Crystal record: CaCr4Au (P21/m)

The starting structure is that of EuAuIn4 (Cmcm), with In replaced by Cr, and Eu replaced by Ca.

Method
VASP relaxed the atoms and the lattice in PBE, with PBE PAW potentials (Ca_pv, Cr_pv, Au), a 520 eV cutoff, Gaussian smearing of 0.1 eV and 5×4×3 k-points along the computed cell's own vectors. The spins are collinear and spin–orbit coupling is left out, so no moment has an orbital part. An atom's moment is the part within a sphere round it, so the atoms' moments needn't add up to the cell's. In a test, such moments on V to Ni lay typically 0.2 to 0.4 μB from measured ordered moments. In a test, a search of spin orders like the one below ended with antiparallel spins for three in four known antiferromagnets, and with parallel ones for seven in eight ferromagnets.

Computing times, on virtual CPUs of a shared Intel Xeon server
Method | k-points | Work | Runs | Total CPU time
PBE (VASP) | 5×4×3 | 1 cell of 24 atoms, relaxed | 26 | 53 h
A total includes any relaxation, mostly from another method's geometry, and further runs for band edges, spin states, other properties or references, whose cells and meshes can differ.

A machine-learned potential finds that the relaxed structure, once disturbed, distorts and gains about 160 meV per atom or more. The PBE formation energy is against the pure elements, each relaxed by the same method, and has no fitted corrections. In a test on known compounds, such values lay typically 0.05 eV per atom from measured enthalpies, and over 0.18 in one case of ten.

Structure
The crystal is monoclinic (P21/m). Its 24-atom cell in extended XYZ format, in Å:
24
Lattice="0 0 5.8837 2.2816 -7.9227 0 8.4833 -0.1703 0" pbc="T T T"
Ca 2.235 -2.168 4.413
Ca 4.288 -5.84 1.471
Ca 6.477 -2.253 4.413
Ca 8.53 -5.925 1.471
Cr 2.162 -5.678 5.425
Cr 4.361 -2.33 0.458
Cr 2.162 -5.678 3.4
Cr 4.361 -2.33 2.483
Cr 4.18 -7.126 4.413
Cr 2.343 -0.881 1.471
Cr 0 0 0
Cr 0 0 2.942
Cr 6.404 -5.763 5.425
Cr 8.603 -2.415 0.458
Cr 6.404 -5.763 3.4
Cr 8.603 -2.415 2.483
Cr 8.422 -7.212 4.413
Cr 6.585 -0.967 1.471
Cr 4.242 -0.085 0
Cr 4.242 -0.085 2.942
Au 4.308 -4.342 4.413
Au 2.215 -3.666 1.471
Au 8.55 -4.427 4.413
Au 6.457 -3.751 1.471

Spin moments in μB, in the same order of atoms:
PBE: 0.00 0.00 0.00 0.00 1.70 −1.69 −1.69 1.70 0.00 0.00 −1.45 1.45 −1.69 1.70 1.70 −1.69 0.00 0.00 1.45 −1.45 0.00 0.00 0.00 0.00

Results
Property | Method and value
Net spin moment of the 24-atom cell | PBE gives 0.01 μB
Formation energy | PBE gives 0.563 eV/atom
Volume | PBE gives 16.38 Å³ per atom

In PBE the state given has antiparallel spins that cancel, and no gap or one of under 0.1 eV. Its spins started with sizes of 3 μB on some of the Cr. The cell was doubled to hold this order. The crystal was first relaxed from a start with parallel spins, and two other patterns of signs were then tried at that geometry. The lower lay 8 meV per atom of Cr below the first state, so it was relaxed in its turn and is the one given. The first had parallel spins, with a net moment of 1.55 μB for this cell. So small a difference leaves the true order open. The relaxation kept the symmetry of the atoms and their starting spins. Any distortions of under 0.02 Å were then averaged out. The crystal started in the space group Cmcm and ended in P21/m. That change may belong to this one state at 0 K, and need not be seen in a sample.

As the formation energy is positive, the crystal is unstable against its elements in this method.